Relaxed structures: Mg3RhCu2

The outermost plane of Mg on both faces of a (110) film of Mg3RhCu2 was replaced by Zn, Ag or In. The film has 24 atoms in its cell. They relaxed, at the in-plane lattice that an earlier step gave it.

A (110) film of Mg3RhCu2, about 9 Å thick, relaxed in PBEsol:
24
Lattice="9.1166 0 0 0 4.4307 0 0 0 19.646" pbc="T T F"
Mg 3.124 2.215 6.238
Mg 5.993 2.215 6.238
Mg 0 2.215 6.331
Rh 4.558 0 6.672
Cu 1.654 0 6.751
Cu 7.463 0 6.751
Cu 1.584 2.215 8.432
Cu 7.533 2.215 8.432
Rh 4.558 2.215 8.585
Mg 0 0 8.829
Mg 3.106 0 8.859
Mg 6.01 0 8.859
Mg 0 2.215 10.817
Mg 3.106 2.215 10.787
Mg 6.01 2.215 10.787
Rh 4.558 0 11.061
Cu 1.584 0 11.214
Cu 7.533 0 11.214
Cu 1.654 2.215 12.895
Cu 7.463 2.215 12.895
Rh 4.558 2.215 12.974
Mg 0 0 13.315
Mg 3.124 0 13.408
Mg 5.993 0 13.408

A (110) film of Mg3RhCu2, about 9 Å thick, relaxed in r2SCAN:
24
Lattice="9.1166 0 0 0 4.4307 0 0 0 19.646" pbc="T T F"
Mg 0 2.215 6.332
Mg 3.119 2.215 6.27
Mg 5.998 2.215 6.27
Rh 4.558 0 6.632
Cu 1.621 0 6.727
Cu 7.496 0 6.727
Cu 1.566 2.215 8.465
Cu 7.551 2.215 8.465
Rh 4.558 2.215 8.616
Mg 0 0 8.825
Mg 3.107 0 8.829
Mg 6.009 0 8.829
Mg 0 2.215 10.822
Mg 3.107 2.215 10.817
Mg 6.009 2.215 10.817
Rh 4.558 0 11.03
Cu 1.566 0 11.181
Cu 7.551 0 11.181
Cu 1.621 2.215 12.919
Cu 7.496 2.215 12.919
Rh 4.558 2.215 13.014
Mg 0 0 13.314
Mg 3.119 0 13.376
Mg 5.998 0 13.376

A (110) film of Mg3RhCu2, about 9 Å thick, with Zn for the outermost Mg, relaxed in PBEsol:
24
Lattice="9.1166 0 0 0 4.4307 0 0 0 20.1706" pbc="T T F"
Zn 3.174 2.215 6.761
Zn 5.943 2.215 6.761
Rh 4.558 0 6.912
Zn 0 2.215 6.915
Cu 1.732 0 6.954
Cu 7.385 0 6.954
Cu 1.614 2.215 8.724
Cu 7.502 2.215 8.724
Rh 4.558 2.215 8.921
Mg 0 0 9.041
Mg 3.104 0 9.094
Mg 6.013 0 9.094
Mg 0 2.215 11.13
Mg 3.104 2.215 11.077
Mg 6.013 2.215 11.077
Rh 4.558 0 11.249
Cu 1.614 0 11.447
Cu 7.502 0 11.447
Cu 1.732 2.215 13.217
Cu 7.385 2.215 13.217
Zn 0 0 13.256
Rh 4.558 2.215 13.259
Zn 3.174 0 13.409
Zn 5.943 0 13.409

A (110) film of Mg3RhCu2, about 9 Å thick, with Zn for the outermost Mg, relaxed in r2SCAN:
24
Lattice="9.1166 0 0 0 4.4307 0 0 0 20.1706" pbc="T T F"
Zn 3.162 2.215 6.776
Zn 5.955 2.215 6.776
Cu 1.688 0 6.942
Rh 4.558 0 6.886
Cu 7.429 0 6.942
Zn 0 2.215 6.923
Cu 1.602 2.215 8.754
Cu 7.515 2.215 8.754
Rh 4.558 2.215 8.937
Mg 0 0 9.047
Mg 3.107 0 9.069
Mg 6.01 0 9.069
Mg 0 2.215 11.124
Mg 3.107 2.215 11.102
Mg 6.01 2.215 11.102
Rh 4.558 0 11.233
Cu 1.602 0 11.416
Cu 7.515 0 11.416
Zn 0 0 13.248
Cu 1.688 2.215 13.229
Cu 7.429 2.215 13.229
Rh 4.558 2.215 13.285
Zn 3.162 0 13.394
Zn 5.955 0 13.394

A (110) film of Mg3RhCu2, about 9 Å thick, with Ag for the outermost Mg, relaxed in PBEsol:
24
Lattice="9.1166 0 0 0 4.4307 0 0 0 20.1706" pbc="T T F"
Ag 2.936 2.215 6.775
Ag 6.18 2.215 6.775
Cu 1.538 0 6.851
Rh 4.558 0 6.913
Cu 7.578 0 6.851
Ag 0 2.215 6.924
Mg 0 0 8.979
Mg 3.106 0 8.998
Mg 6.011 0 8.998
Cu 1.577 2.215 9.037
Rh 4.558 2.215 8.964
Cu 7.54 2.215 9.037
Cu 1.577 0 11.134
Cu 7.54 0 11.134
Rh 4.558 0 11.207
Mg 0 2.215 11.192
Mg 3.106 2.215 11.173
Mg 6.011 2.215 11.173
Ag 0 0 13.247
Cu 1.538 2.215 13.319
Rh 4.558 2.215 13.258
Cu 7.578 2.215 13.319
Ag 2.936 0 13.396
Ag 6.18 0 13.396

A (110) film of Mg3RhCu2, about 9 Å thick, with Ag for the outermost Mg, relaxed in r2SCAN:
24
Lattice="9.1166 0 0 0 4.4307 0 0 0 20.1706" pbc="T T F"
Ag 2.941 2.215 6.714
Ag 6.175 2.215 6.714
Cu 1.535 0 6.871
Rh 4.558 0 6.913
Cu 7.582 0 6.871
Ag 0 2.215 6.867
Rh 4.558 2.215 8.948
Mg 0 0 9.009
Mg 3.11 0 9.017
Mg 6.006 0 9.017
Cu 1.577 2.215 8.988
Cu 7.539 2.215 8.988
Cu 1.577 0 11.183
Rh 4.558 0 11.223
Cu 7.539 0 11.183
Mg 0 2.215 11.162
Mg 3.11 2.215 11.154
Mg 6.006 2.215 11.154
Ag 0 0 13.304
Cu 1.535 2.215 13.3
Rh 4.558 2.215 13.258
Cu 7.582 2.215 13.3
Ag 2.941 0 13.457
Ag 6.175 0 13.457

A (110) film of Mg3RhCu2, about 9 Å thick, with In for the outermost Mg, relaxed in PBEsol:
24
Lattice="9.1166 0 0 0 4.4307 0 0 0 20.1706" pbc="T T F"
In 3.046 2.215 6.559
In 6.07 2.215 6.559
In 0 2.215 6.656
Cu 1.572 0 6.824
Rh 4.558 0 6.849
Cu 7.545 0 6.824
Rh 4.558 2.215 8.933
Mg 0 0 9.001
Mg 3.099 0 9.018
Mg 6.017 0 9.018
Cu 1.571 2.215 8.955
Cu 7.546 2.215 8.955
Cu 1.571 0 11.216
Rh 4.558 0 11.238
Cu 7.546 0 11.216
Mg 0 2.215 11.17
Mg 3.099 2.215 11.153
Mg 6.017 2.215 11.153
Cu 1.572 2.215 13.347
Rh 4.558 2.215 13.321
Cu 7.545 2.215 13.347
In 0 0 13.515
In 3.046 0 13.611
In 6.07 0 13.611

A (110) film of Mg3RhCu2, about 9 Å thick, with In for the outermost Mg, relaxed in r2SCAN:
24
Lattice="9.1166 0 0 0 4.4307 0 0 0 20.1706" pbc="T T F"
In 3.042 2.215 6.543
In 6.074 2.215 6.543
In 0 2.215 6.631
Cu 1.559 0 6.802
Rh 4.558 0 6.83
Cu 7.558 0 6.802
Rh 4.558 2.215 8.938
Mg 0 0 8.987
Mg 3.101 0 9.004
Mg 6.015 0 9.004
Cu 1.56 2.215 8.972
Cu 7.556 2.215 8.972
Cu 1.56 0 11.199
Rh 4.558 0 11.233
Cu 7.556 0 11.199
Mg 0 2.215 11.184
Mg 3.101 2.215 11.166
Mg 6.015 2.215 11.166
Rh 4.558 2.215 13.34
Cu 1.559 2.215 13.369
Cu 7.558 2.215 13.369
In 0 0 13.539
In 3.042 0 13.627
In 6.074 0 13.627
